Relaxed structures: In3Ga5P2As6

Hydrostatic pressure was applied to In3Ga5P2As6. The atoms and the lattice relaxed at each pressure.

In3Ga5P2As6 (R3m), relaxed in r2SCAN+D4 (our DFT code):
{"group": "R3m", "cell": {"a": 4.067, "c": 80.179}, "sites": [["As", "3a", 0, 0, 0.0924], ["As", "3a", 0, 0, 0.2233], ["As", "3a", 0, 0, 0.4658], ["As", "3a", 0, 0, 0.5968], ["As", "3a", 0, 0, 0.8447], ["As", "3a", 0, 0, 0.9704], ["Ga", "3a", 0, 0, 0.0009], ["Ga", "3a", 0, 0, 0.1227], ["Ga", "3a", 0, 0, 0.2537], ["Ga", "3a", 0, 0, 0.3724], ["Ga", "3a", 0, 0, 0.6273], ["In", "3a", 0, 0, 0.4986], ["In", "3a", 0, 0, 0.7463], ["In", "3a", 0, 0, 0.8773], ["P", "3a", 0, 0, 0.343], ["P", "3a", 0, 0, 0.7145]]}

In3Ga5P2As6 (R3m), relaxed in r2SCANh+SOC (our DFT code):
{"group": "R3m", "cell": {"a": 4.071, "c": 80.329}, "sites": [["As", "3a", 0, 0, 0.0924], ["As", "3a", 0, 0, 0.2232], ["As", "3a", 0, 0, 0.4659], ["As", "3a", 0, 0, 0.5967], ["As", "3a", 0, 0, 0.8447], ["As", "3a", 0, 0, 0.9704], ["Ga", "3a", 0, 0, 0.0009], ["Ga", "3a", 0, 0, 0.1227], ["Ga", "3a", 0, 0, 0.2535], ["Ga", "3a", 0, 0, 0.3725], ["Ga", "3a", 0, 0, 0.6272], ["In", "3a", 0, 0, 0.4986], ["In", "3a", 0, 0, 0.7464], ["In", "3a", 0, 0, 0.8772], ["P", "3a", 0, 0, 0.343], ["P", "3a", 0, 0, 0.7147]]}

In3Ga5P2As6 (R3m), relaxed in LDA (SIESTA):
{"group": "R3m", "cell": {"a": 4.063, "c": 79.951}, "sites": [["As", "3a", 0, 0, 0.0923], ["As", "3a", 0, 0, 0.2232], ["As", "3a", 0, 0, 0.4658], ["As", "3a", 0, 0, 0.5967], ["As", "3a", 0, 0, 0.8446], ["As", "3a", 0, 0, 0.9705], ["Ga", "3a", 0, 0, 0.0011], ["Ga", "3a", 0, 0, 0.1227], ["Ga", "3a", 0, 0, 0.2536], ["Ga", "3a", 0, 0, 0.3726], ["Ga", "3a", 0, 0, 0.6273], ["In", "3a", 0, 0, 0.4985], ["In", "3a", 0, 0, 0.7463], ["In", "3a", 0, 0, 0.8772], ["P", "3a", 0, 0, 0.3431], ["P", "3a", 0, 0, 0.7146]]}

In3Ga5P2As6 (R3m), at 1 GPa, relaxed in r2SCAN (our DFT code):
{"group": "R3m", "cell": {"a": 4.063, "c": 80.114}, "sites": [["As", "3a", 0, 0, 0.0296], ["As", "3a", 0, 0, 0.1553], ["As", "3a", 0, 0, 0.4032], ["As", "3a", 0, 0, 0.5342], ["As", "3a", 0, 0, 0.7767], ["As", "3a", 0, 0, 0.9076], ["Ga", "3a", 0, 0, 0.3727], ["Ga", "3a", 0, 0, 0.6276], ["Ga", "3a", 0, 0, 0.7464], ["Ga", "3a", 0, 0, 0.8773], ["Ga", "3a", 0, 0, 0.9991], ["In", "3a", 0, 0, 0.1227], ["In", "3a", 0, 0, 0.2537], ["In", "3a", 0, 0, 0.5014], ["P", "3a", 0, 0, 0.2854], ["P", "3a", 0, 0, 0.657]]}

In3Ga5P2As6 (R3m), at 1 GPa, relaxed in PBEsol (our DFT code):
{"group": "R3m", "cell": {"a": 4.053, "c": 79.866}, "sites": [["As", "3a", 0, 0, 0.0923], ["As", "3a", 0, 0, 0.2233], ["As", "3a", 0, 0, 0.4658], ["As", "3a", 0, 0, 0.5968], ["As", "3a", 0, 0, 0.8447], ["As", "3a", 0, 0, 0.9704], ["Ga", "3a", 0, 0, 0.001], ["Ga", "3a", 0, 0, 0.1227], ["Ga", "3a", 0, 0, 0.2537], ["Ga", "3a", 0, 0, 0.3725], ["Ga", "3a", 0, 0, 0.6273], ["In", "3a", 0, 0, 0.4985], ["In", "3a", 0, 0, 0.7462], ["In", "3a", 0, 0, 0.8772], ["P", "3a", 0, 0, 0.343], ["P", "3a", 0, 0, 0.7145]]}

In3Ga5P2As6 (R3m), at 1 GPa, relaxed in r2SCAN+D4 (our DFT code):
{"group": "R3m", "cell": {"a": 4.047, "c": 79.844}, "sites": [["As", "3a", 0, 0, 0.0924], ["As", "3a", 0, 0, 0.2234], ["As", "3a", 0, 0, 0.4658], ["As", "3a", 0, 0, 0.5968], ["As", "3a", 0, 0, 0.8448], ["As", "3a", 0, 0, 0.9704], ["Ga", "3a", 0, 0, 0.0009], ["Ga", "3a", 0, 0, 0.1227], ["Ga", "3a", 0, 0, 0.2537], ["Ga", "3a", 0, 0, 0.3724], ["Ga", "3a", 0, 0, 0.6273], ["In", "3a", 0, 0, 0.4985], ["In", "3a", 0, 0, 0.7462], ["In", "3a", 0, 0, 0.8773], ["P", "3a", 0, 0, 0.343], ["P", "3a", 0, 0, 0.7145]]}

In3Ga5P2As6 (R3m), at 1 GPa, relaxed in HSE06 (our DFT code):
{"group": "R3m", "cell": {"a": 4.069, "c": 80.256}, "sites": [["As", "3a", 0, 0, 0.0296], ["As", "3a", 0, 0, 0.1553], ["As", "3a", 0, 0, 0.4033], ["As", "3a", 0, 0, 0.5341], ["As", "3a", 0, 0, 0.7769], ["As", "3a", 0, 0, 0.9076], ["Ga", "3a", 0, 0, 0.3728], ["Ga", "3a", 0, 0, 0.6275], ["Ga", "3a", 0, 0, 0.7465], ["Ga", "3a", 0, 0, 0.8773], ["Ga", "3a", 0, 0, 0.999], ["In", "3a", 0, 0, 0.1228], ["In", "3a", 0, 0, 0.2536], ["In", "3a", 0, 0, 0.5014], ["P", "3a", 0, 0, 0.2853], ["P", "3a", 0, 0, 0.6569]]}

In3Ga5P2As6 (R3m), at 1 GPa, relaxed in r2SCANh+SOC (our DFT code):
{"group": "R3m", "cell": {"a": 4.052, "c": 79.995}, "sites": [["As", "3a", 0, 0, 0.0924], ["As", "3a", 0, 0, 0.2233], ["As", "3a", 0, 0, 0.4659], ["As", "3a", 0, 0, 0.5967], ["As", "3a", 0, 0, 0.8447], ["As", "3a", 0, 0, 0.9704], ["Ga", "3a", 0, 0, 0.0009], ["Ga", "3a", 0, 0, 0.1227], ["Ga", "3a", 0, 0, 0.2536], ["Ga", "3a", 0, 0, 0.3725], ["Ga", "3a", 0, 0, 0.6272], ["In", "3a", 0, 0, 0.4986], ["In", "3a", 0, 0, 0.7463], ["In", "3a", 0, 0, 0.8772], ["P", "3a", 0, 0, 0.343], ["P", "3a", 0, 0, 0.7146]]}

In3Ga5P2As6 (R3m), at 2 GPa, relaxed in r2SCAN (our DFT code):
{"group": "R3m", "cell": {"a": 4.044, "c": 79.789}, "sites": [["As", "3a", 0, 0, 0.0924], ["As", "3a", 0, 0, 0.2234], ["As", "3a", 0, 0, 0.4658], ["As", "3a", 0, 0, 0.5968], ["As", "3a", 0, 0, 0.8448], ["As", "3a", 0, 0, 0.9704], ["Ga", "3a", 0, 0, 0.0009], ["Ga", "3a", 0, 0, 0.1227], ["Ga", "3a", 0, 0, 0.2537], ["Ga", "3a", 0, 0, 0.3724], ["Ga", "3a", 0, 0, 0.6273], ["In", "3a", 0, 0, 0.4985], ["In", "3a", 0, 0, 0.7462], ["In", "3a", 0, 0, 0.8772], ["P", "3a", 0, 0, 0.343], ["P", "3a", 0, 0, 0.7145]]}

In3Ga5P2As6 (R3m), at 2 GPa, relaxed in PBEsol (our DFT code):
{"group": "R3m", "cell": {"a": 4.034, "c": 79.528}, "sites": [["As", "3a", 0, 0, 0.0295], ["As", "3a", 0, 0, 0.1553], ["As", "3a", 0, 0, 0.4032], ["As", "3a", 0, 0, 0.5342], ["As", "3a", 0, 0, 0.7766], ["As", "3a", 0, 0, 0.9077], ["Ga", "3a", 0, 0, 0.3726], ["Ga", "3a", 0, 0, 0.6275], ["Ga", "3a", 0, 0, 0.7463], ["Ga", "3a", 0, 0, 0.8773], ["Ga", "3a", 0, 0, 0.999], ["In", "3a", 0, 0, 0.1228], ["In", "3a", 0, 0, 0.2539], ["In", "3a", 0, 0, 0.5015], ["P", "3a", 0, 0, 0.2855], ["P", "3a", 0, 0, 0.657]]}

In3Ga5P2As6 (R3m), at 2 GPa, relaxed in r2SCAN+D4 (our DFT code):
{"group": "R3m", "cell": {"a": 4.029, "c": 79.53}, "sites": [["As", "3a", 0, 0, 0.0924], ["As", "3a", 0, 0, 0.2234], ["As", "3a", 0, 0, 0.4658], ["As", "3a", 0, 0, 0.5968], ["As", "3a", 0, 0, 0.8448], ["As", "3a", 0, 0, 0.9704], ["Ga", "3a", 0, 0, 0.0009], ["Ga", "3a", 0, 0, 0.1227], ["Ga", "3a", 0, 0, 0.2538], ["Ga", "3a", 0, 0, 0.3724], ["Ga", "3a", 0, 0, 0.6273], ["In", "3a", 0, 0, 0.4985], ["In", "3a", 0, 0, 0.7462], ["In", "3a", 0, 0, 0.8773], ["P", "3a", 0, 0, 0.3429], ["P", "3a", 0, 0, 0.7144]]}

In3Ga5P2As6 (R3m), at 2 GPa, relaxed in HSE06 (our DFT code):
{"group": "R3m", "cell": {"a": 4.05, "c": 79.927}, "sites": [["As", "3a", 0, 0, 0.0296], ["As", "3a", 0, 0, 0.1553], ["As", "3a", 0, 0, 0.4033], ["As", "3a", 0, 0, 0.5341], ["As", "3a", 0, 0, 0.7768], ["As", "3a", 0, 0, 0.9076], ["Ga", "3a", 0, 0, 0.3728], ["Ga", "3a", 0, 0, 0.6275], ["Ga", "3a", 0, 0, 0.7464], ["Ga", "3a", 0, 0, 0.8773], ["Ga", "3a", 0, 0, 0.999], ["In", "3a", 0, 0, 0.1228], ["In", "3a", 0, 0, 0.2537], ["In", "3a", 0, 0, 0.5014], ["P", "3a", 0, 0, 0.2854], ["P", "3a", 0, 0, 0.657]]}

In3Ga5P2As6 (R3m), at 2 GPa, relaxed in r2SCANh+SOC (our DFT code):
{"group": "R3m", "cell": {"a": 4.034, "c": 79.681}, "sites": [["As", "3a", 0, 0, 0.0924], ["As", "3a", 0, 0, 0.2233], ["As", "3a", 0, 0, 0.4659], ["As", "3a", 0, 0, 0.5967], ["As", "3a", 0, 0, 0.8448], ["As", "3a", 0, 0, 0.9704], ["Ga", "3a", 0, 0, 0.0009], ["Ga", "3a", 0, 0, 0.1227], ["Ga", "3a", 0, 0, 0.2536], ["Ga", "3a", 0, 0, 0.3724], ["Ga", "3a", 0, 0, 0.6272], ["In", "3a", 0, 0, 0.4985], ["In", "3a", 0, 0, 0.7463], ["In", "3a", 0, 0, 0.8772], ["P", "3a", 0, 0, 0.343], ["P", "3a", 0, 0, 0.7146]]}

In3Ga5P2As6 (R3m), at 3 GPa, relaxed in r2SCAN (our DFT code):
{"group": "R3m", "cell": {"a": 4.026, "c": 79.484}, "sites": [["As", "3a", 0, 0, 0.0924], ["As", "3a", 0, 0, 0.2234], ["As", "3a", 0, 0, 0.4658], ["As", "3a", 0, 0, 0.5968], ["As", "3a", 0, 0, 0.8448], ["As", "3a", 0, 0, 0.9704], ["Ga", "3a", 0, 0, 0.0009], ["Ga", "3a", 0, 0, 0.1227], ["Ga", "3a", 0, 0, 0.2537], ["Ga", "3a", 0, 0, 0.3724], ["Ga", "3a", 0, 0, 0.6273], ["In", "3a", 0, 0, 0.4985], ["In", "3a", 0, 0, 0.7462], ["In", "3a", 0, 0, 0.8772], ["P", "3a", 0, 0, 0.3429], ["P", "3a", 0, 0, 0.7145]]}

In3Ga5P2As6 (R3m), at 3 GPa, relaxed in PBEsol (our DFT code):
{"group": "R3m", "cell": {"a": 4.015, "c": 79.206}, "sites": [["As", "3a", 0, 0, 0.0923], ["As", "3a", 0, 0, 0.2234], ["As", "3a", 0, 0, 0.4657], ["As", "3a", 0, 0, 0.5968], ["As", "3a", 0, 0, 0.8447], ["As", "3a", 0, 0, 0.9705], ["Ga", "3a", 0, 0, 0.0011], ["Ga", "3a", 0, 0, 0.1227], ["Ga", "3a", 0, 0, 0.2538], ["Ga", "3a", 0, 0, 0.3725], ["Ga", "3a", 0, 0, 0.6274], ["In", "3a", 0, 0, 0.4984], ["In", "3a", 0, 0, 0.7461], ["In", "3a", 0, 0, 0.8772], ["P", "3a", 0, 0, 0.343], ["P", "3a", 0, 0, 0.7144]]}

In3Ga5P2As6 (R3m), at 3 GPa, relaxed in r2SCAN+D4 (our DFT code):
{"group": "R3m", "cell": {"a": 4.012, "c": 79.235}, "sites": [["As", "3a", 0, 0, 0.0296], ["As", "3a", 0, 0, 0.1552], ["As", "3a", 0, 0, 0.4031], ["As", "3a", 0, 0, 0.5342], ["As", "3a", 0, 0, 0.7765], ["As", "3a", 0, 0, 0.9076], ["Ga", "3a", 0, 0, 0.3727], ["Ga", "3a", 0, 0, 0.6276], ["Ga", "3a", 0, 0, 0.7462], ["Ga", "3a", 0, 0, 0.8773], ["Ga", "3a", 0, 0, 0.9991], ["In", "3a", 0, 0, 0.1227], ["In", "3a", 0, 0, 0.2539], ["In", "3a", 0, 0, 0.5015], ["P", "3a", 0, 0, 0.2856], ["P", "3a", 0, 0, 0.6571]]}

In3Ga5P2As6 (R3m), at 3 GPa, relaxed in HSE06 (our DFT code):
{"group": "R3m", "cell": {"a": 4.032, "c": 79.619}, "sites": [["As", "3a", 0, 0, 0.0924], ["As", "3a", 0, 0, 0.2233], ["As", "3a", 0, 0, 0.4659], ["As", "3a", 0, 0, 0.5967], ["As", "3a", 0, 0, 0.8447], ["As", "3a", 0, 0, 0.9704], ["Ga", "3a", 0, 0, 0.001], ["Ga", "3a", 0, 0, 0.1227], ["Ga", "3a", 0, 0, 0.2536], ["Ga", "3a", 0, 0, 0.3725], ["Ga", "3a", 0, 0, 0.6273], ["In", "3a", 0, 0, 0.4985], ["In", "3a", 0, 0, 0.7463], ["In", "3a", 0, 0, 0.8772], ["P", "3a", 0, 0, 0.343], ["P", "3a", 0, 0, 0.7146]]}

In3Ga5P2As6 (R3m), at 3 GPa, relaxed in r2SCANh+SOC (our DFT code):
{"group": "R3m", "cell": {"a": 4.017, "c": 79.385}, "sites": [["As", "3a", 0, 0, 0.0296], ["As", "3a", 0, 0, 0.1552], ["As", "3a", 0, 0, 0.4032], ["As", "3a", 0, 0, 0.5342], ["As", "3a", 0, 0, 0.7766], ["As", "3a", 0, 0, 0.9076], ["Ga", "3a", 0, 0, 0.3727], ["Ga", "3a", 0, 0, 0.6276], ["Ga", "3a", 0, 0, 0.7463], ["Ga", "3a", 0, 0, 0.8773], ["Ga", "3a", 0, 0, 0.9991], ["In", "3a", 0, 0, 0.1228], ["In", "3a", 0, 0, 0.2538], ["In", "3a", 0, 0, 0.5015], ["P", "3a", 0, 0, 0.2855], ["P", "3a", 0, 0, 0.657]]}

In3Ga5P2As6 (R3m), at 3 GPa, relaxed in LDA (SIESTA):
{"group": "R3m", "cell": {"a": 4.006, "c": 78.949}, "sites": [["As", "3a", 0, 0, 0.0295], ["As", "3a", 0, 0, 0.1553], ["As", "3a", 0, 0, 0.4032], ["As", "3a", 0, 0, 0.5342], ["As", "3a", 0, 0, 0.7767], ["As", "3a", 0, 0, 0.9077], ["Ga", "3a", 0, 0, 0.3726], ["Ga", "3a", 0, 0, 0.6275], ["Ga", "3a", 0, 0, 0.7463], ["Ga", "3a", 0, 0, 0.8773], ["Ga", "3a", 0, 0, 0.9989], ["In", "3a", 0, 0, 0.1228], ["In", "3a", 0, 0, 0.2539], ["In", "3a", 0, 0, 0.5015], ["P", "3a", 0, 0, 0.2856], ["P", "3a", 0, 0, 0.657]]}
